Relaxed structures: BaAl4

One point defect at a time was put into strained BaAl4: Al vacancy (4-fold site); Al vacancy (5-fold site). The perfect cell has 25 atoms. Its lattice was held, and the atoms relaxed.

BaAl4 (Immm), under -3% of biaxial strain in the (100) plane, relaxed in PBE (GPAW):
{"group": "Immm", "cell": {"a": 4.443, "b": 4.683, "c": 10.986}, "sites": [["Al", "4i", 0, 0, 0.3807], ["Al", "4j", 0, 0.5, 0.2532], ["Ba", "2a", 0, 0, 0]]}

A neutral Al vacancy (4-fold site) in BaAl4 (Immm), under -3% of biaxial strain in the (100) plane, 25-atom cell, relaxed in PBE (GPAW):
24
Lattice="5.4928 6.6642 2.3415 5.4928 -6.6642 -2.3415 5.4928 2.2214 -7.0245" pbc="T T T"
Al 9.496 -2.145 -7.009
Al 13.775 0 -7.024
Al 9.496 2.145 -7.04
Al 12.17 2.153 -6.996
Al 6.822 -4.443 -4.683
Ba 10.894 0 -4.657
Al 13.712 2.156 -4.737
Al 8.256 2.349 -4.663
Al 6.677 4.511 -4.711
Ba 11.106 4.454 -4.678
Al 8.277 -2.236 -4.583
Al 6.959 0.036 -4.619
Al 8.212 4.491 -2.474
Ba 5.401 -2.221 -2.368
Al 2.784 0.015 -2.442
Al 9.785 6.67 -2.388
Al 9.785 -2.227 -2.295
Ba 5.482 2.221 -2.341
Al 9.663 2.221 -2.341
Al 8.212 -0.048 -2.209
Al 6.959 4.406 -0.064
Ba 0.12 -0.011 -0.005
Al 8.256 2.094 -0.02
Al 2.726 2.287 0.054

A neutral Al vacancy (5-fold site) in BaAl4 (Immm), under -3% of biaxial strain in the (100) plane, 25-atom cell, relaxed in PBE (GPAW):
24
Lattice="5.4928 6.6642 2.3415 5.4928 -6.6642 -2.3415 5.4928 2.2214 -7.0245" pbc="T T T"
Ba 10.975 -4.412 -9.317
Al 8.143 0.029 -7.144
Al 13.797 0.033 -7.138
Al 9.62 -2.176 -7.025
Al 6.85 -4.56 -4.651
Al 6.814 -0.035 -4.744
Ba 11.004 0.035 -4.721
Al 8.263 2.221 -4.683
Al 13.71 2.221 -4.683
Al 8.304 -2.255 -4.569
Ba 11.004 4.408 -4.645
Al 6.814 4.478 -4.622
Al 8.263 -0.097 -2.378
Ba 5.482 2.19 -2.391
Ba 5.529 -2.221 -2.341
Al 2.617 -0.286 -2.342
Al 9.647 2.209 -2.295
Al 9.62 6.619 -2.341
Al 8.143 4.413 -2.222
Al 4.154 0.013 -0.047
Al 6.85 0.118 -0.032
Al 2.77 2.319 0.036
Al 8.11 2.508 0
Al 4.454 4.443 0
